Relaxed structures: IrGe

Shear strain was applied to IrGe between [100] and [001]. The strain is the decrease of the right angle between them, in hundredths of a radian. Only the atoms relaxed in the strained cells.

IrGe (Pnma), +1.8% shear strain between [100] and [001], relaxed in r2SCAN (VASP):
{"group": "P2_1/m", "cell": {"a": 5.57, "b": 3.594, "c": 6.268, "beta": 91.03}, "sites": [["Ge", "2e", 0.195, 0.75, 0.5809], ["Ge", "2e", 0.3065, 0.25, 0.0782], ["Ir", "2e", 0.0028, 0.75, 0.2106], ["Ir", "2e", 0.4986, 0.25, 0.7089]]}

IrGe (Pnma), +1.8% shear strain between [100] and [001], relaxed in PBEsol (VASP):
{"group": "P2_1/m", "cell": {"a": 5.549, "b": 3.58, "c": 6.23, "beta": 91.03}, "sites": [["Ge", "2e", 0.1914, 0.75, 0.5813], ["Ge", "2e", 0.31, 0.25, 0.0784], ["Ir", "2e", 0.0056, 0.75, 0.2067], ["Ir", "2e", 0.4959, 0.25, 0.7048]]}

IrGe (Pnma), +1.8% shear strain between [100] and [001], relaxed in vdW-DF2 (VASP):
{"group": "P2_1/m", "cell": {"a": 5.724, "b": 3.83, "c": 6.563, "beta": 91.03}, "sites": [["Ge", "2e", 0.2139, 0.75, 0.5863], ["Ge", "2e", 0.2872, 0.25, 0.0839], ["Ir", "2e", 0.0077, 0.25, 0.7746], ["Ir", "2e", 0.4905, 0.75, 0.277]]}

IrGe (Pnma), +3.6% shear strain between [100] and [001], relaxed in r2SCAN (VASP):
{"group": "P2_1/m", "cell": {"a": 5.571, "b": 3.594, "c": 6.269, "beta": 92.06}, "sites": [["Ge", "2e", 0.1947, 0.75, 0.5825], ["Ge", "2e", 0.3084, 0.25, 0.0765], ["Ir", "2e", 0.004, 0.75, 0.2109], ["Ir", "2e", 0.4992, 0.25, 0.7074]]}

IrGe (Pnma), +3.6% shear strain between [100] and [001], relaxed in PBEsol (VASP):
{"group": "P2_1/m", "cell": {"a": 5.549, "b": 3.58, "c": 6.231, "beta": 92.06}, "sites": [["Ge", "2e", 0.1913, 0.75, 0.5828], ["Ge", "2e", 0.3116, 0.25, 0.077], ["Ir", "2e", 0.0066, 0.75, 0.2071], ["Ir", "2e", 0.4966, 0.25, 0.7034]]}

IrGe (Pnma), +3.6% shear strain between [100] and [001], relaxed in vdW-DF2 (VASP):
{"group": "P2_1/m", "cell": {"a": 5.725, "b": 3.83, "c": 6.563, "beta": 92.06}, "sites": [["Ge", "2e", 0.2145, 0.75, 0.5881], ["Ge", "2e", 0.288, 0.25, 0.0832], ["Ir", "2e", 0.0086, 0.25, 0.7739], ["Ir", "2e", 0.488, 0.75, 0.2796]]}

IrGe (Pnma), +5.4% shear strain between [100] and [001], relaxed in r2SCAN (VASP):
{"group": "P2_1/m", "cell": {"a": 5.572, "b": 3.594, "c": 6.27, "beta": 93.09}, "sites": [["Ge", "2e", 0.1942, 0.75, 0.5843], ["Ge", "2e", 0.3106, 0.25, 0.075], ["Ir", "2e", 0.0051, 0.75, 0.2111], ["Ir", "2e", 0.4999, 0.25, 0.7059]]}

IrGe (Pnma), +5.4% shear strain between [100] and [001], relaxed in PBEsol (VASP):
{"group": "P2_1/m", "cell": {"a": 5.551, "b": 3.58, "c": 6.232, "beta": 93.09}, "sites": [["Ge", "2e", 0.191, 0.75, 0.5845], ["Ge", "2e", 0.3133, 0.25, 0.0758], ["Ir", "2e", 0.0074, 0.75, 0.2075], ["Ir", "2e", 0.4972, 0.25, 0.702]]}

IrGe (Pnma), +5.4% shear strain between [100] and [001], relaxed in vdW-DF2 (VASP):
{"group": "P2_1/m", "cell": {"a": 5.726, "b": 3.83, "c": 6.565, "beta": 93.09}, "sites": [["Ge", "2e", 0.2142, 0.75, 0.5895], ["Ge", "2e", 0.2895, 0.25, 0.0826], ["Ir", "2e", 0.0083, 0.25, 0.7733], ["Ir", "2e", 0.4871, 0.75, 0.2818]]}
